Relaxed structures: Ga5As4Sb

Films of Ga5As4Sb with (100) faces were cut to different thicknesses. Each has the bulk's composition, and bare surfaces. Indices refer to the conventional cell of the ordered crystal (I-4). On the cubic axes of the simpler crystal in which As and Sb aren't told apart, (100) is of the type {310}. The in-plane lattice was held at the bulk's, and all atoms relaxed.

The (100) surface of Ga5As4Sb (I-4), 4.5 Å film, relaxed in r2SCAN:
10
Lattice="5.7572 0 0 0 9.1062 0 0 0 16.7894" pbc="T T F"
As 0.502 4.859 6.465
As 4.141 5.918 7.06
Ga 4.014 8.489 7.242
Ga 0.381 2.774 8.121
Sb 1.055 0 8.395
Ga 2.46 4.553 8.395
Ga 0.381 6.332 8.668
Ga 4.014 0.617 9.547
As 4.141 3.188 9.73
As 0.502 4.247 10.324

The (100) surface of Ga5As4Sb (I-4), 4.5 Å film, relaxed in PBEsol:
10
Lattice="5.7496 0 0 0 9.0858 0 0 0 16.7894" pbc="T T F"
As 0.514 4.795 6.476
As 4.124 5.865 6.992
Ga 3.999 8.425 7.273
Ga 0.38 2.762 8.158
Sb 1.044 0 8.395
Ga 2.482 4.543 8.395
Ga 0.38 6.323 8.632
Ga 3.999 0.66 9.517
As 4.124 3.221 9.797
As 0.514 4.291 10.314

The (100) surface of Ga5As4Sb (I-4), 9.1 Å film, relaxed in r2SCAN:
20
Lattice="5.7572 0 0 0 9.1062 0 0 0 21.3322" pbc="T T F"
Ga 4.295 8.32 6.508
As 0.717 4.289 6.764
As 4.577 5.823 7.429
Ga 0.078 2.277 7.946
Sb 1.416 9.078 7.987
Ga 2.621 4.588 8.462
Ga 5.648 7.182 9.225
As 3.979 2.741 9.442
Ga 2.67 0.782 10.209
As 1.344 5.555 10.342
As 4.223 8.105 10.99
Ga 5.549 3.771 11.123
As 1.1 1.812 11.891
Ga 2.77 6.478 12.107
Ga 5.5 9.071 12.87
Sb 4.295 4.581 13.345
Ga 2.957 2.277 13.386
As 1.699 7.837 13.903
As 3.596 0.264 14.568
Ga 1.416 5.34 14.824

The (100) surface of Ga5As4Sb (I-4), 9.1 Å film, relaxed in PBEsol:
20
Lattice="5.7496 0 0 0 9.0858 0 0 0 21.3322" pbc="T T F"
As 0.723 4.285 6.766
Ga 4.283 8.454 6.862
As 4.576 5.826 7.369
Ga 0.09 2.282 7.978
Sb 1.417 9.056 8.022
Ga 2.63 4.598 8.435
Ga 5.624 7.147 9.225
As 3.95 2.741 9.44
Ga 2.666 0.778 10.245
As 1.352 5.542 10.327
As 4.227 8.087 11.005
Ga 5.54 3.765 11.087
As 1.076 1.802 11.893
Ga 2.75 6.482 12.107
Ga 5.505 9.031 12.897
Sb 4.292 4.572 13.31
Ga 2.965 2.26 13.354
As 1.701 7.803 13.963
Ga 1.408 5.175 14.471
As 3.598 0.258 14.566

The (100) surface of Ga5As4Sb (I-4), 13.6 Å film, relaxed in r2SCAN:
30
Lattice="5.7572 0 0 0 9.1062 0 0 0 25.8749" pbc="T T F"
Ga 4.308 8.389 6.569
As 0.778 4.331 6.734
As 4.64 5.875 7.427
Ga 0.16 2.278 7.869
Sb 1.445 9.056 8.045
Ga 2.705 4.62 8.409
As 4.059 2.73 9.349
Ga 5.639 7.192 9.312
Ga 2.762 0.821 10.204
As 1.402 5.532 10.285
Ga 5.725 3.634 11.009
As 4.213 8.175 11.114
As 1.301 1.753 11.958
Ga 2.716 6.495 12.097
Ga 5.611 0 12.937
Sb 4.237 4.553 12.937
Ga 2.716 2.611 13.778
As 1.301 7.353 13.917
As 4.213 0.931 14.761
Ga 5.725 5.473 14.866
As 1.402 3.575 15.589
Ga 2.762 8.285 15.671
As 4.059 6.377 16.526
Ga 5.639 1.914 16.563
Ga 2.705 4.486 17.466
Sb 1.445 0.05 17.83
Ga 0.16 6.829 18.005
As 4.64 3.231 18.448
As 0.778 4.775 19.141
Ga 4.308 0.717 19.306

The (100) surface of Ga5As4Sb (I-4), 13.6 Å film, relaxed in PBEsol:
30
Lattice="5.7496 0 0 0 9.0858 0 0 0 25.8749" pbc="T T F"
As 0.783 4.331 6.749
Ga 4.321 8.493 6.889
As 4.643 5.876 7.395
Ga 0.174 2.284 7.91
Sb 1.437 9.028 8.066
Ga 2.708 4.629 8.403
Ga 5.616 7.163 9.329
As 4.032 2.732 9.356
Ga 2.76 0.811 10.216
As 1.404 5.519 10.291
Ga 5.714 3.625 10.993
As 4.206 8.148 11.131
As 1.29 1.749 11.949
Ga 2.704 6.479 12.114
Ga 5.605 0 12.937
Sb 4.24 4.543 12.937
Ga 2.704 2.607 13.761
As 1.29 7.337 13.926
As 4.206 0.938 14.744
Ga 5.714 5.461 14.882
As 1.404 3.567 15.584
Ga 2.76 8.275 15.659
Ga 5.616 1.923 16.546
As 4.032 6.353 16.518
Ga 2.708 4.457 17.472
Sb 1.437 0.058 17.809
Ga 0.174 6.801 17.965
As 4.643 3.21 18.48
Ga 4.321 0.592 18.986
As 0.783 4.754 19.126

The (100) surface of Ga5As4Sb (I-4), 18.2 Å film, relaxed in r2SCAN:
40
Lattice="5.7572 0 0 0 9.1062 0 0 0 30.4177" pbc="T T F"
Ga 4.325 8.397 6.568
As 0.796 4.325 6.711
As 4.658 5.873 7.409
Ga 0.187 2.276 7.859
Sb 1.485 9.066 8.061
Ga 2.723 4.611 8.39
As 4.088 2.73 9.338
Ga 5.667 7.193 9.29
Ga 2.799 0.834 10.225
As 1.415 5.521 10.263
Ga 5.728 3.635 11.016
As 4.254 8.169 11.098
As 1.337 1.788 11.977
Ga 2.756 6.471 12.048
Ga 5.665 0.016 12.905
Sb 4.247 4.541 12.963
Ga 2.693 2.632 13.868
As 1.362 7.347 13.856
As 4.236 0.909 14.716
Ga 0.031 5.507 14.831
Ga 2.909 8.153 15.587
As 1.357 3.644 15.702
Ga 5.571 1.921 16.55
As 4.241 6.312 16.561
Sb 1.368 0.012 17.455
Ga 2.786 4.537 17.513
As 4.216 2.765 18.441
Ga 5.635 7.188 18.369
As 1.376 5.491 19.319
Ga 2.85 0.918 19.401
Ga 5.678 3.719 20.193
As 4.293 8.139 20.155
As 1.209 1.823 21.079
Ga 2.788 6.466 21.128
Ga 5.601 9.048 22.028
Sb 4.363 4.594 22.357
Ga 3.065 2.277 22.558
As 1.779 7.786 23.009
As 3.674 0.228 23.706
Ga 1.447 5.263 23.849

The (100) surface of Ga5As4Sb (I-4), 18.2 Å film, relaxed in PBEsol:
40
Lattice="5.7496 0 0 0 9.0858 0 0 0 30.4177" pbc="T T F"
As 0.8 4.33 6.729
Ga 4.346 8.506 6.888
As 4.661 5.878 7.38
Ga 0.202 2.286 7.9
Sb 1.48 9.043 8.091
Ga 2.726 4.621 8.387
As 4.061 2.732 9.346
Ga 5.644 7.169 9.309
Ga 2.795 0.828 10.249
As 1.414 5.511 10.27
Ga 5.718 3.628 11.002
As 4.25 8.145 11.121
As 1.329 1.79 11.981
Ga 2.745 6.458 12.065
Ga 5.657 0.02 12.915
Sb 4.243 4.527 12.959
Ga 2.685 2.626 13.868
As 1.357 7.338 13.868
As 4.228 0.909 14.719
Ga 0.032 5.494 14.824
Ga 2.907 8.135 15.593
As 1.354 3.634 15.699
As 4.232 6.291 16.549
Ga 5.56 1.917 16.55
Sb 1.368 0.016 17.459
Ga 2.782 4.523 17.503
As 4.204 2.752 18.437
Ga 5.619 7.171 18.353
As 1.375 5.483 19.297
Ga 2.843 0.915 19.416
As 4.289 8.118 20.148
Ga 5.67 3.715 20.169
As 1.187 1.811 21.072
Ga 2.769 6.46 21.109
Ga 5.601 9.008 22.031
Sb 4.354 4.585 22.327
Ga 3.076 2.257 22.518
As 1.786 7.75 23.038
Ga 1.471 5.123 23.53
As 3.675 0.213 23.689
